BaCd2S3 (Cmmm)

BaCd2S3 was built from SrCd2S3 (Cmmm; itself made from SrCu2O3 by substitution) by replacing Sr by Ba.

We optimised the atoms and lattice with plane-wave PBEsol in GPAW, keeping the symmetry. For comparison we relaxed it with the machine-learned potential PET-MAD-S 1.6 and optB88-vdW (VASP).

Computing times, on virtual CPUs of a shared server
Method | k-points | One run
PBEsol (GPAW) | 7×7×9 | 4.7 min on 2 CPUs
optB88-vdW (VASP) | 7×7×9 | not given
r2SCAN (Quantum ESPRESSO) | 7×7×9 | not given
PET-MAD-S 1.6 | n/a | under 1 s on 1 CPU
One run is the wall time to compute the 6-atom cell from scratch, at fixed geometry with those k-points, plus any analysis of its bands, orbitals and charges, which differs between methods.

A machine-learned potential finds that this structure, once disturbed, distorts and gains at least 141 meV per atom. The density of states is a broadened average over interpolated bands, and can be 20% or more from the value at the Fermi level itself. The formation energy's elemental references include the S8 molecule.

The crystal is orthorhombic, Cmmm (No. 65), with a = 5.199 Å, b = 15.073 Å, c = 4.139 Å. Its sites are S 4i (0, 0.1664, 0), 2b (0, 1/2, 0); Ba 2d (0, 0, 1/2); Cd 4i (0, 0.3318, 0).

At 0 K, local-orbital AM05 in the program SIESTA finds it unstable against strain.

Property | Method and value
Formation energy (eV/atom) | PBEsol gives −0.907, PET-MAD-S 1.6 gives −1.164, optB88-vdW gives −1.046
Volume per atom (Å³) | PBEsol gives 27.03, PET-MAD-S 1.6 gives 27.76, optB88-vdW gives 28.02
Density of states at E_F (states/eV per atom) | PBEsol gives 0.11, optB88-vdW gives 0.09
Highest phonon at Γ (cm⁻¹) | PET-MAD-S 1.6 gives 286

It has no band gap in PBEsol, and the states at the Fermi level are mainly S p.